Relaxed structures: CsAcSeTe

A uniaxial stress strained CsAcSeTe along [0001]. Positive strain is tensile. The atoms and the rest of the lattice relaxed, so that the only stress is the imposed one.

CsAcSeTe (R3m), relaxed in HSE06:
{"group": "R3m", "cell": {"a": 4.751, "c": 26.064}, "sites": [["Ac", "3a", 0, 0, 0.4916], ["Cs", "3a", 0, 0, 0.9998], ["Se", "3a", 0, 0, 0.7653], ["Te", "3a", 0, 0, 0.2313]]}

CsAcSeTe (R3m), relaxed in r2SCAN+D3(BJ)-ATM:
{"group": "R3m", "cell": {"a": 4.735, "c": 25.971}, "sites": [["Ac", "3a", 0, 0, 0.4915], ["Cs", "3a", 0, 0, 0.0002], ["Se", "3a", 0, 0, 0.7645], ["Te", "3a", 0, 0, 0.2318]]}

CsAcSeTe (R3m), -0.8% uniaxial strain along [0001], relaxed in HSE06:
{"group": "R3m", "cell": {"a": 4.761, "c": 25.856}, "sites": [["Ac", "3a", 0, 0, 0.4916], ["Cs", "3a", 0, 0, 0.9999], ["Se", "3a", 0, 0, 0.7652], ["Te", "3a", 0, 0, 0.2314]]}

CsAcSeTe (R3m), -0.8% uniaxial strain along [0001], relaxed in PBEsol:
{"group": "R3m", "cell": {"a": 4.699, "c": 25.445}, "sites": [["Ac", "3a", 0, 0, 0.5086], ["Cs", "3a", 0, 0, 0], ["Se", "3a", 0, 0, 0.2355], ["Te", "3a", 0, 0, 0.7679]]}

CsAcSeTe (R3m), -0.8% uniaxial strain along [0001], relaxed in r2SCAN:
{"group": "R3m", "cell": {"a": 4.769, "c": 25.905}, "sites": [["Ac", "3a", 0, 0, 0.4915], ["Cs", "3a", 0, 0, 0.0002], ["Se", "3a", 0, 0, 0.7648], ["Te", "3a", 0, 0, 0.2315]]}

CsAcSeTe (R3m), -0.8% uniaxial strain along [0001], relaxed in r2SCAN+D3(BJ)-ATM:
{"group": "R3m", "cell": {"a": 4.745, "c": 25.764}, "sites": [["Ac", "3a", 0, 0, 0.5085], ["Cs", "3a", 0, 0, 0.9997], ["Se", "3a", 0, 0, 0.2356], ["Te", "3a", 0, 0, 0.7681]]}

CsAcSeTe (R3m), -1.6% uniaxial strain along [0001], relaxed in HSE06:
{"group": "R3m", "cell": {"a": 4.771, "c": 25.647}, "sites": [["Ac", "3a", 0, 0, 0.5085], ["Cs", "3a", 0, 0, 0.0001], ["Se", "3a", 0, 0, 0.2349], ["Te", "3a", 0, 0, 0.7685]]}

CsAcSeTe (R3m), -1.6% uniaxial strain along [0001], relaxed in PBEsol:
{"group": "R3m", "cell": {"a": 4.71, "c": 25.24}, "sites": [["Ac", "3a", 0, 0, 0.4913], ["Cs", "3a", 0, 0, 0.0001], ["Se", "3a", 0, 0, 0.7645], ["Te", "3a", 0, 0, 0.2321]]}

CsAcSeTe (R3m), -1.6% uniaxial strain along [0001], relaxed in r2SCAN:
{"group": "R3m", "cell": {"a": 4.779, "c": 25.696}, "sites": [["Ac", "3a", 0, 0, 0.5085], ["Cs", "3a", 0, 0, 0.9998], ["Se", "3a", 0, 0, 0.2353], ["Te", "3a", 0, 0, 0.7684]]}

CsAcSeTe (R3m), -1.6% uniaxial strain along [0001], relaxed in r2SCAN+D3(BJ)-ATM:
{"group": "R3m", "cell": {"a": 4.756, "c": 25.556}, "sites": [["Ac", "3a", 0, 0, 0.5086], ["Cs", "3a", 0, 0, 0.9997], ["Se", "3a", 0, 0, 0.2357], ["Te", "3a", 0, 0, 0.768]]}

CsAcSeTe (R3m), -2.4% uniaxial strain along [0001], relaxed in HSE06:
{"group": "R3m", "cell": {"a": 4.781, "c": 25.439}, "sites": [["Ac", "3a", 0, 0, 0.5085], ["Cs", "3a", 0, 0, 0], ["Se", "3a", 0, 0, 0.235], ["Te", "3a", 0, 0, 0.7684]]}

CsAcSeTe (R3m), -2.4% uniaxial strain along [0001], relaxed in PBEsol:
{"group": "R3m", "cell": {"a": 4.721, "c": 25.034}, "sites": [["Ac", "3a", 0, 0, 0.4912], ["Cs", "3a", 0, 0, 0.0001], ["Se", "3a", 0, 0, 0.7644], ["Te", "3a", 0, 0, 0.2322]]}

CsAcSeTe (R3m), -2.4% uniaxial strain along [0001], relaxed in r2SCAN:
{"group": "R3m", "cell": {"a": 4.79, "c": 25.487}, "sites": [["Ac", "3a", 0, 0, 0.5086], ["Cs", "3a", 0, 0, 0.9997], ["Se", "3a", 0, 0, 0.2353], ["Te", "3a", 0, 0, 0.7683]]}

CsAcSeTe (R3m), -2.4% uniaxial strain along [0001], relaxed in r2SCAN+D3(BJ)-ATM:
{"group": "R3m", "cell": {"a": 4.767, "c": 25.348}, "sites": [["Ac", "3a", 0, 0, 0.5087], ["Cs", "3a", 0, 0, 0.9996], ["Se", "3a", 0, 0, 0.2358], ["Te", "3a", 0, 0, 0.7679]]}

CsAcSeTe (R3m), -2.4% uniaxial strain along [0001], other dimensions held, relaxed in HSE06:
{"group": "R3m", "cell": {"a": 4.751, "c": 25.439}, "sites": [["Ac", "3a", 0, 0, 0.5085], ["Cs", "3a", 0, 0, 0.9999], ["Se", "3a", 0, 0, 0.2354], ["Te", "3a", 0, 0, 0.7681]]}

CsAcSeTe (R3m), -2.4% uniaxial strain along [0001], other dimensions held, relaxed in PBEsol:
{"group": "R3m", "cell": {"a": 4.689, "c": 25.034}, "sites": [["Ac", "3a", 0, 0, 0.4912], ["Cs", "3a", 0, 0, 0.0002], ["Se", "3a", 0, 0, 0.7639], ["Te", "3a", 0, 0, 0.2326]]}

CsAcSeTe (R3m), -2.4% uniaxial strain along [0001], other dimensions held, relaxed in r2SCAN:
{"group": "R3m", "cell": {"a": 4.759, "c": 25.487}, "sites": [["Ac", "3a", 0, 0, 0.5086], ["Cs", "3a", 0, 0, 0.9997], ["Se", "3a", 0, 0, 0.2358], ["Te", "3a", 0, 0, 0.768]]}

CsAcSeTe (R3m), -2.4% uniaxial strain along [0001], other dimensions held, relaxed in r2SCAN+D3(BJ)-ATM:
{"group": "R3m", "cell": {"a": 4.735, "c": 25.348}, "sites": [["Ac", "3a", 0, 0, 0.5087], ["Cs", "3a", 0, 0, 0.9995], ["Se", "3a", 0, 0, 0.2362], ["Te", "3a", 0, 0, 0.7676]]}
